Monoclinic Na2V6O15 from first principles

The starting structure is Materials Project mp-778594.

VASP relaxed the atoms and the lattice in PBE+U, with PBE PAW potentials (O, Na_pv, V_pv), a 520 eV cutoff, Gaussian smearing of 0.05 eV, U = 3.25 eV on V d and 6×6×2 k-points along the computed cell's own vectors. r2SCAN was run once at that geometry, with no U, from the same starting spins. The spins are collinear and spin–orbit coupling is left out, so no moment has an orbital part. An atom's moment is the part within a sphere round it, so the atoms' moments needn't add up to the cell's. In a test, such moments on V to Ni lay typically 0.2 to 0.4 μB from measured ordered moments. In a test, a search of spin orders like the one below ended with antiparallel spins for three in four known antiferromagnets, and with parallel ones for seven in eight ferromagnets.

Computing times, on virtual CPUs of a shared Intel Xeon server
Method | k-points | Work | Runs | Total CPU time
PBE+U (VASP) | 6×6×2 | 1 cell of 23 atoms, relaxed | 4 | 3.3 h
r2SCAN (VASP) | 6×6×2 | 1 cell of 23 atoms, fixed geometry | 1 | 1.8 h
A total includes any relaxation, mostly from another method's geometry, and further runs for band edges, spin states, other properties or references, whose cells and meshes can differ.

The PBE+U formation energy is against the pure elements, each relaxed by the same method but with no U on V. It includes the fitted corrections of Wang et al. (2021) that the Materials Project uses: −0.687 eV for each O and −1.700 eV for each V. In a test on known compounds, such values lay typically 0.05 eV per atom from measured enthalpies, and over 0.18 in one case of ten. It doesn't show whether the crystal is stable against other compounds.

The crystal is monoclinic, Cm (No. 8), with a = 15.924 Å, b = 3.685 Å, c = 10.504 Å, β = 100.3°. These and the sites are of the conventional cell, and the computed one has 23 atoms.

Element | Site | Position | Spin moment in PBE+U (μB) | Spin moment in r2SCAN (μB)
O | 2a | 0.4139, 0, 0.1876 | −0.02 | −0.04
O | 2a | 0.8130, 0, 0.0309 | 0.00 | 0.00
O | 2a | 0.3843, 0, 0.4425 | −0.09 | −0.10
O | 2a | 0.9198, 0, 0.7560 | −0.01 | −0.01
O | 2a | 0.2511, 0, 0.2068 | −0.05 | −0.07
O | 2a | 0.3742, 0, 0.9250 | 0.00 | 0.00
O | 2a | 0.7402, 0, 0.4210 | −0.01 | −0.01
O | 2a | 0.2339, 0, 0.5708 | −0.01 | −0.02
O | 2a | 0.6362, 0, 0.0724 | 0.01 | −0.01
O | 2a | 0.7301, 0, 0.7626 | 0.00 | −0.04
O | 2a | 0.0908, 0, 0.2699 | −0.09 | −0.10
O | 2a | 0.5970, 0, 0.5578 | 0.00 | −0.01
O | 2a | 0.1918, 0, 0.9459 | −0.01 | −0.02
O | 2a | 0.5742, 0, 0.8150 | 0.01 | −0.02
O | 2a | 0.0059, 0, 0.0074 | −0.03 | −0.03
Na | 2a | 0.4614, 0, 0.6496 | 0.00 | 0.00
Na | 2a | 0.5245, 0, 0.3486 | 0.00 | 0.00
V | 2a | 0.3232, 0, 0.0889 | 0.12 | 0.25
V | 2a | 0.9082, 0, 0.9106 | 0.06 | 0.08
V | 2a | 0.2784, 0, 0.4028 | 1.02 | 0.91
V | 2a | 0.7022, 0, 0.5905 | 0.04 | 0.15
V | 2a | 0.1207, 0, 0.1251 | 1.00 | 0.80
V | 2a | 0.6684, 0, 0.9032 | 0.02 | 0.20

Net spin moment of the 23-atom cell: PBE+U gives 2.00 μB, r2SCAN gives 1.99 μB
Formation energy: PBE+U gives −2.354 eV/atom
Volume: PBE+U gives 13.18 Å³ per atom

In PBE+U the state given has parallel spins, and a gap at the computed k-points. Its spins started with sizes of 3 μB on V. The crystal was first relaxed from a start with parallel spins, and one other pattern of signs was then tried at that geometry. The first state is the one given. The other had antiparallel spins that cancel, and lay within 1 meV per atom of V of it, above or below. So small a difference leaves the true order open. The relaxation kept the symmetry of the atoms and their starting spins. Any distortions of under 0.02 Å were then averaged out.